Relaxed structures: Sc3InGa2N6

One point defect at a time was put into Sc3InGa2N6: Ga vacancy (site 1 of 2); Sc-on-In antisite. The perfect cell has 48 atoms. Its lattice was held, and the atoms relaxed.

Sc3InGa2N6 (P3m1), relaxed in r2SCAN+rVV10:
{"group": "P3m1", "cell": {"a": 3.147, "c": 15.171}, "sites": [["Ga", "1c", "2/3", "1/3", 0.1651], ["Ga", "1c", "2/3", "1/3", 0.6707], ["In", "1a", 0, 0, 0.5012], ["N", "1a", 0, 0, 0.2428], ["N", "1a", 0, 0, 0.7481], ["N", "1b", "1/3", "2/3", 0.0878], ["N", "1b", "1/3", "2/3", 0.5938], ["N", "1c", "2/3", "1/3", 0.4103], ["N", "1c", "2/3", "1/3", 0.9179], ["Sc", "1a", 0, 0, 0.0038], ["Sc", "1b", "1/3", "2/3", 0.3267], ["Sc", "1b", "1/3", "2/3", 0.8318]]}

A neutral Ga vacancy (site 1 of 2) in Sc3InGa2N6 (P3m1), 48-atom cell, spin-polarized, relaxed in r2SCAN:
{"group": "P3m1", "cell": {"a": 6.307, "c": 15.205}, "sites": [["Ga", "1a", 0, 0, 0.8354], ["Ga", "3d", 0.0047, 0.5023, 0.3256], ["Ga", "3d", 0.5001, 0.0002, 0.8357], ["In", "1c", "2/3", "1/3", 0.5065], ["In", "3d", 0.1653, 0.3307, 0.4944], ["N", "1a", 0, 0, 0.0828], ["N", "1a", 0, 0, 0.5871], ["N", "1b", "1/3", "2/3", 0.4072], ["N", "1b", "1/3", "2/3", 0.9116], ["N", "1c", "2/3", "1/3", 0.2505], ["N", "1c", "2/3", "1/3", 0.7566], ["N", "3d", 0.0023, 0.5012, 0.5903], ["N", "3d", 0.1663, 0.3326, 0.7569], ["N", "3d", 0.1748, 0.3497, 0.249], ["N", "3d", 0.3334, 0.1667, 0.9119], ["N", "3d", 0.3617, 0.1808, 0.4092], ["N", "3d", 0.5003, 0.0006, 0.0806], ["Sc", "1b", "1/3", "2/3", 0.1651], ["Sc", "1b", "1/3", "2/3", 0.6729], ["Sc", "1c", "2/3", "1/3", 0.9995], ["Sc", "3d", 0.1662, 0.3324, 0.9977], ["Sc", "3d", 0.3264, 0.1632, 0.174], ["Sc", "3d", 0.3325, 0.1662, 0.6735]]}

A neutral Ga vacancy (site 1 of 2) in Sc3InGa2N6 (P3m1), 48-atom cell, spin-polarized, relaxed in PBEsol (doubtful):
{"group": "P3m1", "cell": {"a": 6.288, "c": 15.128}, "sites": [["Ga", "1a", 0, 0, 0.8353], ["Ga", "3d", 0.0027, 0.5014, 0.3257], ["Ga", "3d", 0.5002, 0.0004, 0.8357], ["In", "1c", "2/3", "1/3", 0.5043], ["In", "3d", 0.1643, 0.3287, 0.4939], ["N", "1a", 0, 0, 0.0825], ["N", "1a", 0, 0, 0.5894], ["N", "1b", "1/3", "2/3", 0.4056], ["N", "1b", "1/3", "2/3", 0.9124], ["N", "1c", "2/3", "1/3", 0.2501], ["N", "1c", "2/3", "1/3", 0.757], ["N", "3d", 0.0036, 0.5018, 0.5916], ["N", "3d", 0.1662, 0.3324, 0.7573], ["N", "3d", 0.1746, 0.3492, 0.2474], ["N", "3d", 0.3337, 0.1668, 0.9129], ["N", "3d", 0.3592, 0.1796, 0.41], ["N", "3d", 0.5003, 0.0007, 0.0805], ["Sc", "1b", "1/3", "2/3", 0.1644], ["Sc", "1b", "1/3", "2/3", 0.6733], ["Sc", "1c", "2/3", "1/3", 0.9996], ["Sc", "3d", 0.1661, 0.3323, 0.9976], ["Sc", "3d", 0.3263, 0.1631, 0.1736], ["Sc", "3d", 0.3327, 0.1664, 0.673]]}

A neutral Sc-on-In antisite in Sc3InGa2N6 (P3m1), 48-atom cell, relaxed in r2SCAN:
{"group": "P3m1", "cell": {"a": 6.307, "c": 15.205}, "sites": [["Ga", "1b", "1/3", "2/3", 0.3314], ["Ga", "1b", "1/3", "2/3", 0.8348], ["Ga", "3d", 0.333, 0.1665, 0.8348], ["Ga", "3d", 0.3337, 0.1668, 0.3296], ["In", "3d", 0.0001, 0.5001, 0.4991], ["N", "1a", 0, 0, 0.2524], ["N", "1a", 0, 0, 0.7575], ["N", "1b", "1/3", "2/3", 0.0823], ["N", "1b", "1/3", "2/3", 0.5901], ["N", "1c", "2/3", "1/3", 0.4064], ["N", "1c", "2/3", "1/3", 0.9121], ["N", "3d", 0.1661, 0.3321, 0.4073], ["N", "3d", 0.1669, 0.3338, 0.9121], ["N", "3d", 0.3253, 0.1627, 0.588], ["N", "3d", 0.3332, 0.1666, 0.0821], ["N", "3d", 0.5002, 0.0004, 0.2522], ["N", "3d", 0.5005, 0.001, 0.7564], ["Sc", "1a", 0, 0, 0.4966], ["Sc", "1a", 0, 0, 0.9965], ["Sc", "1c", "2/3", "1/3", 0.1684], ["Sc", "1c", "2/3", "1/3", 0.6733], ["Sc", "3d", 0.1663, 0.3326, 0.6728], ["Sc", "3d", 0.1669, 0.3337, 0.1687], ["Sc", "3d", 0.5, 0, 0.9963]]}

A neutral Sc-on-In antisite in Sc3InGa2N6 (P3m1), 48-atom cell, relaxed in PBEsol:
{"group": "P3m1", "cell": {"a": 6.288, "c": 15.128}, "sites": [["Ga", "1b", "1/3", "2/3", 0.3311], ["Ga", "1b", "1/3", "2/3", 0.835], ["Ga", "3d", 0.333, 0.1665, 0.8351], ["Ga", "3d", 0.3336, 0.1668, 0.329], ["In", "3d", 0.0002, 0.5001, 0.4996], ["N", "1a", 0, 0, 0.2515], ["N", "1a", 0, 0, 0.7574], ["N", "1b", "1/3", "2/3", 0.0822], ["N", "1b", "1/3", "2/3", 0.5911], ["N", "1c", "2/3", "1/3", 0.406], ["N", "1c", "2/3", "1/3", 0.9126], ["N", "3d", 0.1659, 0.3318, 0.407], ["N", "3d", 0.1669, 0.3338, 0.9126], ["N", "3d", 0.3241, 0.1621, 0.5887], ["N", "3d", 0.3331, 0.1666, 0.0819], ["N", "3d", 0.5002, 0.0005, 0.2513], ["N", "3d", 0.5006, 0.0012, 0.7562], ["Sc", "1a", 0, 0, 0.4969], ["Sc", "1a", 0, 0, 0.9966], ["Sc", "1c", "2/3", "1/3", 0.1681], ["Sc", "1c", "2/3", "1/3", 0.6736], ["Sc", "3d", 0.1663, 0.3326, 0.6732], ["Sc", "3d", 0.1669, 0.3338, 0.1683], ["Sc", "3d", 0.5, 0, 0.9964]]}

A neutral Sc-on-In antisite in Sc3InGa2N6 (P3m1), 48-atom cell, relaxed in r2SCAN+rVV10:
{"group": "P3m1", "cell": {"a": 6.293, "c": 15.171}, "sites": [["Ga", "1b", "1/3", "2/3", 0.3313], ["Ga", "1b", "1/3", "2/3", 0.8347], ["Ga", "3d", 0.3331, 0.1665, 0.8348], ["Ga", "3d", 0.3336, 0.1668, 0.3296], ["In", "3d", 0.0002, 0.5001, 0.4991], ["N", "1a", 0, 0, 0.2524], ["N", "1a", 0, 0, 0.7575], ["N", "1b", "1/3", "2/3", 0.0823], ["N", "1b", "1/3", "2/3", 0.5901], ["N", "1c", "2/3", "1/3", 0.4064], ["N", "1c", "2/3", "1/3", 0.912], ["N", "3d", 0.1661, 0.3321, 0.4072], ["N", "3d", 0.1669, 0.3338, 0.912], ["N", "3d", 0.3253, 0.1627, 0.588], ["N", "3d", 0.3332, 0.1666, 0.0821], ["N", "3d", 0.5002, 0.0004, 0.2523], ["N", "3d", 0.5005, 0.001, 0.7565], ["Sc", "1a", 0, 0, 0.4965], ["Sc", "1a", 0, 0, 0.9964], ["Sc", "1c", "2/3", "1/3", 0.1685], ["Sc", "1c", "2/3", "1/3", 0.6732], ["Sc", "3d", 0.1663, 0.3326, 0.6728], ["Sc", "3d", 0.1668, 0.3337, 0.1687], ["Sc", "3d", 0.5, 0, 0.9963]]}
